Relaxed structures: Sr5CaZn4

Films of Sr5CaZn4 were cut with (110) or (101) faces. Each has the bulk's composition, and bare surfaces. Indices refer to the conventional cell of the ordered crystal (P4/mmm). The in-plane lattice was held at the bulk's, and all atoms relaxed.

Sr5CaZn4 (P4/mmm), relaxed in PBEsol:
{"group": "P4/mmm", "cell": {"a": 3.847, "c": 21.16}, "sites": [["Ca", "1d", 0.5, 0.5, 0.5], ["Sr", "1a", 0, 0, 0], ["Sr", "2g", 0, 0, 0.18], ["Sr", "2g", 0, 0, 0.3575], ["Zn", "2h", 0.5, 0.5, 0.0892], ["Zn", "2h", 0.5, 0.5, 0.2713]]}

Sr5CaZn4 (P4/mmm), relaxed in r2SCAN+D3(BJ)-ATM:
{"group": "P4/mmm", "cell": {"a": 3.89, "c": 21.366}, "sites": [["Ca", "1d", 0.5, 0.5, 0.5], ["Sr", "1a", 0, 0, 0], ["Sr", "2g", 0, 0, 0.1791], ["Sr", "2g", 0, 0, 0.3557], ["Zn", "2h", 0.5, 0.5, 0.0887], ["Zn", "2h", 0.5, 0.5, 0.2701]]}

The (110) surface of Sr5CaZn4 (P4/mmm), 10.9 Å film, relaxed in r2SCAN:
40
Lattice="21.5278 0 0 0 5.5402 0 0 0 21.142" pbc="T T F"
Sr 7.773 2.77 6.266
Sr 13.755 2.77 6.266
Sr 0 2.77 6.412
Sr 3.91 2.77 6.404
Sr 17.618 2.77 6.404
Ca 10.764 0 6.49
Zn 5.869 0 6.676
Zn 15.659 0 6.676
Zn 1.946 0 6.775
Zn 19.582 0 6.775
Zn 1.932 2.77 8.989
Zn 5.923 2.77 8.953
Zn 15.605 2.77 8.953
Zn 19.595 2.77 8.989
Sr 7.721 0 9.207
Sr 13.806 0 9.207
Ca 10.764 2.77 9.171
Sr 0 0 9.284
Sr 3.916 0 9.269
Sr 17.612 0 9.269
Sr 0 2.77 11.858
Sr 3.916 2.77 11.873
Sr 7.721 2.77 11.935
Sr 13.806 2.77 11.935
Sr 17.612 2.77 11.873
Ca 10.764 0 11.971
Zn 1.932 0 12.153
Zn 5.923 0 12.189
Zn 15.605 0 12.189
Zn 19.595 0 12.153
Zn 1.946 2.77 14.367
Zn 19.582 2.77 14.367
Zn 5.869 2.77 14.466
Zn 15.659 2.77 14.466
Sr 0 0 14.73
Sr 3.91 0 14.738
Sr 17.618 0 14.738
Ca 10.764 2.77 14.652
Sr 7.773 0 14.877
Sr 13.755 0 14.877

The (110) surface of Sr5CaZn4 (P4/mmm), 10.9 Å film, relaxed in PBEsol:
40
Lattice="21.1602 0 0 0 5.4411 0 0 0 21.142" pbc="T T F"
Sr 7.663 2.721 6.333
Sr 13.498 2.721 6.333
Sr 3.853 2.721 6.449
Sr 17.307 2.721 6.449
Ca 10.58 0 6.544
Sr 0 2.721 6.464
Zn 1.926 0 6.839
Zn 5.78 0 6.758
Zn 15.381 0 6.758
Zn 19.235 0 6.839
Zn 1.908 2.721 9.02
Zn 5.841 2.721 8.975
Zn 15.319 2.721 8.975
Zn 19.252 2.721 9.02
Sr 7.639 0 9.234
Sr 13.522 0 9.234
Ca 10.58 2.721 9.185
Sr 0 0 9.311
Sr 3.868 0 9.298
Sr 17.292 0 9.298
Sr 0 2.721 11.831
Sr 3.868 2.721 11.844
Sr 17.292 2.721 11.844
Sr 7.639 2.721 11.908
Sr 13.522 2.721 11.908
Ca 10.58 0 11.957
Zn 1.908 0 12.122
Zn 19.252 0 12.122
Zn 5.841 0 12.167
Zn 15.319 0 12.167
Zn 1.926 2.721 14.303
Zn 19.235 2.721 14.303
Zn 5.78 2.721 14.384
Zn 15.381 2.721 14.384
Ca 10.58 2.721 14.598
Sr 0 0 14.678
Sr 3.853 0 14.693
Sr 17.307 0 14.693
Sr 7.663 0 14.809
Sr 13.498 0 14.809

The (101) surface of Sr5CaZn4 (P4/mmm), 11.3 Å film, relaxed in r2SCAN:
30
Lattice="21.8813 0 0 0 3.9175 0 0 0 23.6606" pbc="T T F"
Sr 13.661 0 6.479
Zn 2.347 1.959 6.845
Sr 17.527 0 7.235
Zn 4.859 1.959 7.355
Ca 10.203 1.959 7.917
Sr 21.478 0 7.974
Zn 15.18 1.959 8.553
Sr 3.122 0 9.218
Sr 6.828 0 9.378
Zn 19.176 1.959 9.359
Sr 12.969 0 10.251
Zn 0.802 1.959 10.412
Sr 16.76 0 10.86
Zn 4.781 1.959 11.24
Sr 20.503 0 11.83
Ca 9.562 1.959 11.83
Zn 14.342 1.959 12.421
Sr 2.364 0 12.8
Zn 18.322 1.959 13.249
Sr 6.155 0 13.41
Sr 12.296 0 14.283
Zn 21.829 1.959 14.302
Sr 16.001 0 14.442
Zn 3.943 1.959 15.108
Sr 19.527 0 15.687
Ca 8.921 1.959 15.744
Zn 14.264 1.959 16.306
Sr 1.597 0 16.426
Zn 16.777 1.959 16.815
Sr 5.462 0 17.182

The (101) surface of Sr5CaZn4 (P4/mmm), 11.3 Å film, relaxed in PBEsol:
30
Lattice="21.5071 0 0 0 3.8474 0 0 0 23.6606" pbc="T T F"
Sr 13.389 0 6.556
Zn 2.317 1.924 6.89
Sr 17.205 0 7.303
Zn 4.853 1.924 7.426
Sr 21.108 0 8.021
Ca 10.016 1.924 7.983
Zn 14.889 1.924 8.629
Sr 3.09 0 9.238
Sr 6.748 0 9.446
Zn 18.826 1.924 9.418
Sr 12.699 0 10.27
Zn 0.801 1.924 10.423
Sr 16.46 0 10.885
Zn 4.705 1.924 11.262
Sr 20.152 0 11.83
Ca 9.398 1.924 11.83
Zn 14.092 1.924 12.398
Sr 2.336 0 12.776
Zn 17.996 1.924 13.237
Sr 6.098 0 13.391
Sr 12.049 0 14.215
Zn 21.477 1.924 14.243
Sr 15.707 0 14.423
Zn 3.908 1.924 15.031
Sr 19.195 0 15.64
Ca 8.78 1.924 15.678
Zn 13.944 1.924 16.234
Sr 1.592 0 16.358
Zn 16.48 1.924 16.771
Sr 5.408 0 17.105

The (101) surface of Sr5CaZn4 (P4/mmm), 11.3 Å film, relaxed in r2SCAN+D3(BJ)-ATM:
30
Lattice="21.7193 0 0 0 3.8899 0 0 0 23.6606" pbc="T T F"
Sr 13.552 0 6.493
Zn 2.345 1.945 6.857
Sr 17.4 0 7.255
Zn 4.855 1.945 7.37
Ca 10.1 1.945 7.912
Sr 21.326 0 7.983
Zn 15.062 1.945 8.575
Sr 3.107 0 9.232
Sr 6.782 0 9.405
Zn 19.037 1.945 9.38
Sr 12.853 0 10.245
Zn 0.796 1.945 10.419
Sr 16.632 0 10.866
Zn 4.751 1.945 11.259
Sr 20.351 0 11.83
Ca 9.491 1.945 11.83
Zn 14.231 1.945 12.402
Sr 2.35 0 12.794
Zn 18.186 1.945 13.241
Sr 6.129 0 13.416
Sr 12.2 0 14.256
Zn 21.664 1.945 14.28
Sr 15.875 0 14.428
Zn 3.92 1.945 15.085
Sr 19.376 0 15.677
Ca 8.883 1.945 15.749
Zn 14.127 1.945 16.291
Sr 1.583 0 16.406
Zn 16.637 1.945 16.804
Sr 5.43 0 17.168
